Relaxed structures: SnGeSi

In SnGeSi, every Ge atom was replaced by C or Pb. Each began in the structure of SnGeSi, and the atoms and the lattice relaxed within its symmetry.

SnCSi (Cm), relaxed in PBEsol (VASP):
{"group": "Cm", "cell": {"a": 11.822, "b": 3.301, "c": 5.56, "beta": 113.53}, "sites": [["C", "2a", 0.3514, 0, 0.7789], ["C", "2a", 0.4614, 0, 0.7057], ["Si", "2a", 0.19, 0, 0.527], ["Si", "2a", 0.4994, 0.5, 0.5727], ["Sn", "2a", 0.1368, 0.5, 0.1132], ["Sn", "2a", 0.361, 0.5, 0.0524]]}

SnPbSi (Cm), relaxed in PBEsol (VASP):
{"group": "Cm", "cell": {"a": 14.672, "b": 4.408, "c": 6.36, "beta": 115.19}, "sites": [["Pb", "2a", 0.0065, 0.5, 0.7272], ["Pb", "2a", 0.3221, 0, 0.8089], ["Si", "2a", 0.0105, 0, 0.4876], ["Si", "2a", 0.153, 0, 0.4117], ["Sn", "2a", 0.1663, 0.5, 0.1984], ["Sn", "2a", 0.3416, 0.5, 0.1162]]}

SnPbSi (Cm), held on the lattice of SnGeSi, relaxed in PBEsol (VASP):
{"group": "Cm", "cell": {"a": 13.697, "b": 4.153, "c": 5.89, "beta": 115.08}, "sites": [["Pb", "2a", 0.0055, 0.5, 0.7311], ["Pb", "2a", 0.3182, 0, 0.8035], ["Si", "2a", 0.0117, 0, 0.4988], ["Si", "2a", 0.151, 0, 0.4019], ["Sn", "2a", 0.1687, 0.5, 0.1984], ["Sn", "2a", 0.345, 0.5, 0.1163]]}
